Relaxed structures: ZnS

In ZnS, one Zn atom in 16 (site 2 of 2) was replaced by Ca or Sc. All runs used one cell of 32 atoms, in which the atoms and the lattice relaxed.

Ca substituting for Zn (site 2 of 2) in ZnS (P63mc), 1 in 16, relaxed in r2SCAN:
{"group": "P3m1", "cell": {"a": 7.681, "c": 12.638}, "sites": [["Ca", "1a", 0, 0, 0.7371], ["S", "1a", 0, 0, 0.5308], ["S", "1b", "1/3", "2/3", 0.3155], ["S", "1b", "1/3", "2/3", 0.8123], ["S", "1c", "2/3", "1/3", 0.0667], ["S", "3d", 0.1674, 0.3348, 0.0642], ["S", "3d", 0.3366, 0.1683, 0.3091], ["S", "3d", 0.3554, 0.1777, 0.8226], ["S", "3d", 0.5007, 0.0013, 0.5641], ["Zn", "1b", "1/3", "2/3", 0.5017], ["Zn", "1b", "1/3", "2/3", 0.9994], ["Zn", "1c", "2/3", "1/3", 0.2485], ["Zn", "3d", 0.1675, 0.3349, 0.2505], ["Zn", "3d", 0.336, 0.168, 0.006], ["Zn", "3d", 0.3418, 0.1709, 0.4935], ["Zn", "3d", 0.5016, 0.0032, 0.7527]]}

Ca substituting for Zn (site 2 of 2) in ZnS (P63mc), 1 in 16, relaxed in PBEsol:
{"group": "P3m1", "cell": {"a": 7.63, "c": 12.56}, "sites": [["Ca", "1a", 0, 0, 0.7358], ["S", "1a", 0, 0, 0.5295], ["S", "1b", "1/3", "2/3", 0.3156], ["S", "1b", "1/3", "2/3", 0.8124], ["S", "1c", "2/3", "1/3", 0.0663], ["S", "3d", 0.1674, 0.3349, 0.0644], ["S", "3d", 0.3368, 0.1684, 0.3091], ["S", "3d", 0.3547, 0.1774, 0.8226], ["S", "3d", 0.5006, 0.0012, 0.5643], ["Zn", "1b", "1/3", "2/3", 0.5017], ["Zn", "1b", "1/3", "2/3", 0.9994], ["Zn", "1c", "2/3", "1/3", 0.2482], ["Zn", "3d", 0.1674, 0.3349, 0.2507], ["Zn", "3d", 0.3356, 0.1678, 0.0061], ["Zn", "3d", 0.3425, 0.1713, 0.4937], ["Zn", "3d", 0.5015, 0.003, 0.7527]]}

Ca substituting for Zn (site 2 of 2) in ZnS (P63mc), 1 in 16, relaxed in r2SCAN+rVV10:
{"group": "P3m1", "cell": {"a": 7.648, "c": 12.597}, "sites": [["Ca", "1a", 0, 0, 0.7357], ["S", "1a", 0, 0, 0.5295], ["S", "1b", "1/3", "2/3", 0.3158], ["S", "1b", "1/3", "2/3", 0.8124], ["S", "1c", "2/3", "1/3", 0.0664], ["S", "3d", 0.1675, 0.335, 0.0644], ["S", "3d", 0.3369, 0.1684, 0.309], ["S", "3d", 0.3547, 0.1773, 0.8228], ["S", "3d", 0.5007, 0.0013, 0.5644], ["Zn", "1b", "1/3", "2/3", 0.5019], ["Zn", "1b", "1/3", "2/3", 0.9993], ["Zn", "1c", "2/3", "1/3", 0.248], ["Zn", "3d", 0.1675, 0.335, 0.2506], ["Zn", "3d", 0.3356, 0.1678, 0.0061], ["Zn", "3d", 0.3426, 0.1713, 0.4934], ["Zn", "3d", 0.5016, 0.0032, 0.7529]]}

Sc substituting for Zn (site 2 of 2) in ZnS (P63mc), 1 in 16, spin-polarized, relaxed in r2SCAN:
{"group": "P3m1", "cell": {"a": 7.667, "c": 12.554}, "sites": [["S", "1a", 0, 0, 0.545], ["S", "1b", "1/3", "2/3", 0.3139], ["S", "1b", "1/3", "2/3", 0.8125], ["S", "1c", "2/3", "1/3", 0.0646], ["S", "3d", 0.1672, 0.3343, 0.0631], ["S", "3d", 0.3349, 0.1674, 0.3107], ["S", "3d", 0.3447, 0.1723, 0.8177], ["S", "3d", 0.5002, 0.0003, 0.5633], ["Sc", "1a", 0, 0, 0.7438], ["Zn", "1b", "1/3", "2/3", 0.5004], ["Zn", "1b", "1/3", "2/3", 0.9996], ["Zn", "1c", "2/3", "1/3", 0.2494], ["Zn", "3d", 0.1672, 0.3344, 0.2503], ["Zn", "3d", 0.3349, 0.1674, 0.0042], ["Zn", "3d", 0.3401, 0.17, 0.4963], ["Zn", "3d", 0.5002, 0.0005, 0.7514]]}

Sc substituting for Zn (site 2 of 2) in ZnS (P63mc), 1 in 16, spin-polarized, relaxed in PBEsol:
{"group": "P3m1", "cell": {"a": 7.617, "c": 12.467}, "sites": [["S", "1a", 0, 0, 0.5432], ["S", "1b", "1/3", "2/3", 0.314], ["S", "1b", "1/3", "2/3", 0.8129], ["S", "1c", "2/3", "1/3", 0.0638], ["S", "3d", 0.1671, 0.3343, 0.0633], ["S", "3d", 0.3351, 0.1676, 0.3109], ["S", "3d", 0.3424, 0.1712, 0.8175], ["S", "3d", 0.5, 0.0001, 0.5637], ["Sc", "1a", 0, 0, 0.7407], ["Zn", "1b", "1/3", "2/3", 0], ["Zn", "1b", "1/3", "2/3", 0.5005], ["Zn", "1c", "2/3", "1/3", 0.2489], ["Zn", "3d", 0.1671, 0.3342, 0.2506], ["Zn", "3d", 0.3339, 0.167, 0.0043], ["Zn", "3d", 0.3414, 0.1707, 0.4966], ["Zn", "3d", 0.5001, 0.0002, 0.7517]]}

Sc substituting for Zn (site 2 of 2) in ZnS (P63mc), 1 in 16, spin-polarized, relaxed in r2SCAN+rVV10:
{"group": "P3m1", "cell": {"a": 7.637, "c": 12.507}, "sites": [["S", "1a", 0, 0, 0.544], ["S", "1b", "1/3", "2/3", 0.3141], ["S", "1b", "1/3", "2/3", 0.8126], ["S", "1c", "2/3", "1/3", 0.0643], ["S", "3d", 0.1672, 0.3343, 0.0632], ["S", "3d", 0.3351, 0.1675, 0.3107], ["S", "3d", 0.3443, 0.1721, 0.8177], ["S", "3d", 0.5001, 0.0002, 0.5636], ["Sc", "1a", 0, 0, 0.7427], ["Zn", "1b", "1/3", "2/3", 0.5006], ["Zn", "1b", "1/3", "2/3", 0.9997], ["Zn", "1c", "2/3", "1/3", 0.2491], ["Zn", "3d", 0.1672, 0.3344, 0.2504], ["Zn", "3d", 0.3346, 0.1673, 0.0042], ["Zn", "3d", 0.3407, 0.1703, 0.4963], ["Zn", "3d", 0.5002, 0.0003, 0.7517]]}
